Relaxed structures: AuZn2

A uniaxial stress strained AuZn2 along [110]. Positive strain is tensile. The atoms and the rest of the lattice relaxed, so that the only stress is the imposed one.

AuZn2 (I4/mmm), +0.75% uniaxial strain along [110], relaxed in PBEsol (VASP):
{"group": "Fmmm", "cell": {"a": 4.66, "b": 4.703, "c": 8.223}, "sites": [["Au", "4a", 0, 0, 0], ["Zn", "8i", 0, 0, 0.3311]]}

AuZn2 (I4/mmm), +1.5% uniaxial strain along [110], relaxed in PBEsol (VASP):
{"group": "Fmmm", "cell": {"a": 4.649, "b": 4.738, "c": 8.206}, "sites": [["Au", "4a", 0, 0, 0], ["Zn", "8i", 0, 0, 0.3313]]}

AuZn2 (I4/mmm), +2.25% uniaxial strain along [110], relaxed in PBEsol (VASP):
{"group": "Fmmm", "cell": {"a": 4.629, "b": 4.773, "c": 8.195}, "sites": [["Au", "4a", 0, 0, 0], ["Zn", "8i", 0, 0, 0.3314]]}

AuZn2 (I4/mmm), +2.25% uniaxial strain along [110], other dimensions held, relaxed in PBEsol (VASP):
{"group": "Fmmm", "cell": {"a": 4.668, "b": 4.773, "c": 8.244}, "sites": [["Au", "4a", 0, 0, 0], ["Zn", "8i", 0, 0, 0.3315]]}
